Relaxed structures: Ta5Ti2C7

The amount of Sc in Ta5Ti2C7 was varied, by putting it in place of one Ti atom in cells of 42 and 28 atoms. In each cell the atoms and the lattice relaxed.

Sc substituting for Ti in Ta5Ti2C7 (R-3m), 16.7% Sc, relaxed in r2SCAN:
42
Lattice="-4.7125 2.7207 0.0007 0.0001 5.4415 -0.0007 -1.5671 -0.9048 -17.9354" pbc="T T T"
C -1.567 0.909 -16.651
C -3.138 3.63 -16.652
C -4.709 6.35 -16.651
Ta -4.712 2.721 -15.36
Ta -1.568 2.725 -15.361
Ta -3.137 5.442 -15.361
C -3.139 1.816 -14.063
C -4.71 4.536 -14.063
C -1.567 4.536 -14.073
Ta -1.569 0.903 -12.759
Ta -3.134 3.632 -12.758
Ta -4.715 6.352 -12.759
C -4.683 2.738 -11.517
C -1.569 2.691 -11.517
C -3.166 5.458 -11.517
Ti -3.139 1.815 -10.175
Ti -4.71 4.536 -10.175
Sc -1.568 4.536 -10.194
C -1.569 0.96 -8.925
C -3.185 3.603 -8.925
C -4.665 6.323 -8.925
Ti -4.714 2.72 -7.72
Ti -1.569 2.725 -7.72
Ti -3.137 5.441 -7.72
C -3.14 1.815 -6.439
C -4.711 4.535 -6.439
C -1.569 4.535 -6.442
Ta -1.569 0.907 -5.186
Ta -3.14 3.629 -5.187
Ta -4.712 6.35 -5.186
C -4.713 2.72 -3.882
C -1.57 2.722 -3.883
C -3.14 5.441 -3.883
Ta -3.141 1.814 -2.588
Ta -4.712 4.535 -2.588
Ta -1.57 4.535 -2.585
C -1.571 0.908 -1.297
C -3.141 3.628 -1.297
C -4.712 6.348 -1.297
Ta -4.712 2.721 -0.009
Ta -1.571 2.72 -0.005
Ta -3.142 5.442 -0.005

Sc substituting for Ti in Ta5Ti2C7 (R-3m), 16.7% Sc, relaxed in PBEsol:
42
Lattice="-4.686 2.7056 0.0011 -0.0001 5.411 -0.0011 -1.5557 -0.8982 -17.8192" pbc="T T T"
C -1.556 0.905 -16.541
C -3.118 3.611 -16.541
C -4.68 6.316 -16.541
Ta -4.682 2.708 -15.256
Ta -1.557 2.71 -15.258
Ta -3.118 5.413 -15.258
C -3.119 1.807 -13.963
C -4.681 4.512 -13.963
C -1.557 4.512 -13.973
Ta -1.557 0.898 -12.667
Ta -3.114 3.613 -12.667
Ta -4.687 6.319 -12.667
C -4.656 2.723 -11.424
C -1.558 2.678 -11.425
C -3.146 5.428 -11.425
Ti -3.12 1.806 -10.11
Ti -4.682 4.512 -10.11
Sc -1.558 4.511 -10.124
C -1.559 0.952 -8.868
C -3.163 3.585 -8.868
C -4.641 6.29 -8.868
Ti -4.688 2.705 -7.672
Ti -1.559 2.712 -7.673
Ti -3.117 5.41 -7.673
C -3.122 1.805 -6.414
C -4.684 4.51 -6.414
C -1.56 4.51 -6.417
Ta -1.56 0.903 -5.161
Ta -3.123 3.608 -5.162
Ta -4.684 6.314 -5.161
C -4.686 2.706 -3.865
C -1.561 2.707 -3.866
C -3.122 5.411 -3.866
Ta -3.123 1.805 -2.575
Ta -4.685 4.51 -2.575
Ta -1.561 4.51 -2.574
C -1.562 0.903 -1.291
C -3.123 3.608 -1.291
C -4.685 6.313 -1.291
Ta -4.686 2.706 -0.006
Ta -1.562 2.705 -0.006
Ta -3.124 5.411 -0.006

Sc substituting for Ti in Ta5Ti2C7 (R-3m), 25% Sc, relaxed in r2SCAN:
28
Lattice="1.5728 2.7242 0 -1.5728 2.7242 0 -1.5728 -0.9081 35.9608" pbc="T T T"
C 0 1.816 1.204
Ta 0 3.632 2.492
C -1.573 2.724 3.78
Ta 0 1.816 5.112
C 0 3.632 6.313
Sc -1.573 2.724 7.767
C 0 1.816 9.161
Ti 0 3.632 10.303
C -1.573 2.724 11.629
Ta 0 1.816 12.862
C 0 3.632 14.175
Ta -1.573 2.724 15.466
C 0 1.816 16.757
Ta -1.573 0.908 18.044
C -1.573 2.724 19.335
Ta 0 1.816 20.627
C -1.573 0.908 21.919
Ta -1.573 2.724 23.225
C 0 1.816 24.474
Ti -1.573 0.908 25.747
C -1.573 2.724 26.962
Ti 0 1.816 28.171
C -1.573 0.908 29.448
Ta -1.573 2.724 30.7
C 0 1.816 32.002
Ta -1.573 0.908 33.294
C -1.573 2.724 34.585
Ta 0 1.816 35.878

Sc substituting for Ti in Ta5Ti2C7 (R-3m), 25% Sc, relaxed in PBEsol:
28
Lattice="1.5638 2.7086 0 -1.5638 2.7086 0 -1.5638 -0.9029 35.7288" pbc="T T T"
C 0 1.806 1.201
Ta 0 3.611 2.482
C -1.564 2.709 3.767
Ta 0 1.806 5.087
C 0 3.611 6.293
Sc -1.564 2.709 7.719
C 0 1.806 9.1
Ti 0 3.611 10.24
C -1.564 2.709 11.532
Ta 0 1.806 12.77
C 0 3.611 14.072
Ta -1.564 2.709 15.36
C 0 1.806 16.644
Ta -1.564 0.903 17.927
C -1.564 2.709 19.212
Ta 0 1.806 20.496
C -1.564 0.903 21.785
Ta -1.564 2.709 23.083
C 0 1.806 24.332
Ti -1.564 0.903 25.584
C -1.564 2.709 26.788
Ti 0 1.806 27.987
C -1.564 0.903 29.242
Ta -1.564 2.709 30.494
C 0 1.806 31.788
Ta -1.564 0.903 33.076
C -1.564 2.709 34.361
Ta 0 1.806 35.648
